Relaxed structures: VPt

A uniaxial stress strained VPt along [010]. Positive strain is tensile. The atoms and the rest of the lattice relaxed, so that the only stress is the imposed one.

VPt (Pmma), -1.6% uniaxial strain along [010], relaxed in r2SCAN (our DFT code):
{"group": "Pmma", "cell": {"a": 4.391, "b": 2.638, "c": 4.795}, "sites": [["Pt", "2f", 0.25, 0.5, 0.3205], ["V", "2e", 0.25, 0, 0.8302]]}

VPt (Pmma), -1.6% uniaxial strain along [010], relaxed in PBEsol (our DFT code):
{"group": "Pmma", "cell": {"a": 4.366, "b": 2.627, "c": 4.765}, "sites": [["Pt", "2f", 0.25, 0.5, 0.3211], ["V", "2e", 0.25, 0, 0.8305]]}

VPt (Pmma), -1.6% uniaxial strain along [010], relaxed in r2SCAN+SOC (our DFT code):
{"group": "Pmma", "cell": {"a": 4.387, "b": 2.636, "c": 4.791}, "sites": [["Pt", "2f", 0.25, 0.5, 0.3205], ["V", "2e", 0.25, 0, 0.8304]]}

VPt (Pmma), -1.6% uniaxial strain along [010], relaxed in HSE06 (our DFT code):
{"group": "Pmma", "cell": {"a": 4.377, "b": 2.618, "c": 4.781}, "sites": [["Pt", "2f", 0.25, 0.5, 0.3208], ["V", "2e", 0.25, 0, 0.8306]]}

VPt (Pmma), -0.8% uniaxial strain along [010], relaxed in r2SCAN (our DFT code):
{"group": "Pmma", "cell": {"a": 4.384, "b": 2.66, "c": 4.786}, "sites": [["Pt", "2f", 0.25, 0.5, 0.3201], ["V", "2e", 0.25, 0, 0.83]]}

VPt (Pmma), -0.8% uniaxial strain along [010], relaxed in PBEsol (our DFT code):
{"group": "Pmma", "cell": {"a": 4.358, "b": 2.648, "c": 4.755}, "sites": [["Pt", "2f", 0.25, 0.5, 0.3207], ["V", "2e", 0.25, 0, 0.8303]]}

VPt (Pmma), -0.8% uniaxial strain along [010], relaxed in r2SCAN+SOC (our DFT code):
{"group": "Pmma", "cell": {"a": 4.38, "b": 2.657, "c": 4.782}, "sites": [["Pt", "2f", 0.25, 0.5, 0.3201], ["V", "2e", 0.25, 0, 0.8302]]}

VPt (Pmma), -0.8% uniaxial strain along [010], relaxed in HSE06 (our DFT code):
{"group": "Pmma", "cell": {"a": 4.367, "b": 2.639, "c": 4.773}, "sites": [["Pt", "2f", 0.25, 0.5, 0.3204], ["V", "2e", 0.25, 0, 0.8307]]}

VPt (Pmma), +0.8% uniaxial strain along [010], relaxed in r2SCAN (our DFT code):
{"group": "Pmma", "cell": {"a": 4.369, "b": 2.702, "c": 4.77}, "sites": [["Pt", "2f", 0.25, 0.5, 0.3192], ["V", "2e", 0.25, 0, 0.8297]]}

VPt (Pmma), +0.8% uniaxial strain along [010], relaxed in PBEsol (our DFT code):
{"group": "Pmma", "cell": {"a": 4.345, "b": 2.691, "c": 4.739}, "sites": [["Pt", "2f", 0.25, 0.5, 0.3198], ["V", "2e", 0.25, 0, 0.8298]]}

VPt (Pmma), +0.8% uniaxial strain along [010], relaxed in r2SCAN+SOC (our DFT code):
{"group": "Pmma", "cell": {"a": 4.365, "b": 2.7, "c": 4.765}, "sites": [["Pt", "2f", 0.25, 0.5, 0.3192], ["V", "2e", 0.25, 0, 0.8298]]}

VPt (Pmma), +0.8% uniaxial strain along [010], relaxed in HSE06 (our DFT code):
{"group": "Pmma", "cell": {"a": 4.347, "b": 2.682, "c": 4.76}, "sites": [["Pt", "2f", 0.25, 0.5, 0.3196], ["V", "2e", 0.25, 0, 0.8313]]}

VPt (Pmma), +1.6% uniaxial strain along [010], relaxed in r2SCAN (our DFT code):
{"group": "Pmma", "cell": {"a": 4.36, "b": 2.724, "c": 4.763}, "sites": [["Pt", "2f", 0.25, 0.5, 0.3188], ["V", "2e", 0.25, 0, 0.8296]]}

VPt (Pmma), +1.6% uniaxial strain along [010], relaxed in PBEsol (our DFT code):
{"group": "Pmma", "cell": {"a": 4.337, "b": 2.712, "c": 4.73}, "sites": [["Pt", "2f", 0.25, 0.5, 0.3193], ["V", "2e", 0.25, 0, 0.8296]]}

VPt (Pmma), +1.6% uniaxial strain along [010], relaxed in optB88-vdW (VASP):
{"group": "Pmma", "cell": {"a": 4.385, "b": 2.746, "c": 4.796}, "sites": [["Pt", "2f", 0.25, 0.5, 0.318], ["V", "2e", 0.25, 0, 0.8303]]}

VPt (Pmma), +1.6% uniaxial strain along [010], relaxed in r2SCAN+SOC (our DFT code):
{"group": "Pmma", "cell": {"a": 4.356, "b": 2.722, "c": 4.758}, "sites": [["Pt", "2f", 0.25, 0.5, 0.3188], ["V", "2e", 0.25, 0, 0.8298]]}

VPt (Pmma), +1.6% uniaxial strain along [010], relaxed in HSE06 (our DFT code):
{"group": "Pmma", "cell": {"a": 4.335, "b": 2.703, "c": 4.755}, "sites": [["Pt", "2f", 0.25, 0.5, 0.3193], ["V", "2e", 0.25, 0, 0.8319]]}

VPt (Pmma), +1.6% uniaxial strain along [010], other dimensions held, relaxed in r2SCAN (our DFT code):
{"group": "Pmma", "cell": {"a": 4.377, "b": 2.724, "c": 4.778}, "sites": [["Pt", "2f", 0.25, 0.5, 0.3188], ["V", "2e", 0.25, 0, 0.8295]]}

VPt (Pmma), +1.6% uniaxial strain along [010], other dimensions held, relaxed in PBEsol (our DFT code):
{"group": "Pmma", "cell": {"a": 4.352, "b": 2.712, "c": 4.747}, "sites": [["Pt", "2f", 0.25, 0.5, 0.3194], ["V", "2e", 0.25, 0, 0.8296]]}

VPt (Pmma), +1.6% uniaxial strain along [010], other dimensions held, relaxed in r2SCAN+SOC (our DFT code):
{"group": "Pmma", "cell": {"a": 4.373, "b": 2.722, "c": 4.773}, "sites": [["Pt", "2f", 0.25, 0.5, 0.3188], ["V", "2e", 0.25, 0, 0.8296]]}

VPt (Pmma), +1.6% uniaxial strain along [010], other dimensions held, relaxed in HSE06 (our DFT code):
{"group": "Pmma", "cell": {"a": 4.357, "b": 2.703, "c": 4.766}, "sites": [["Pt", "2f", 0.25, 0.5, 0.3193], ["V", "2e", 0.25, 0, 0.8312]]}
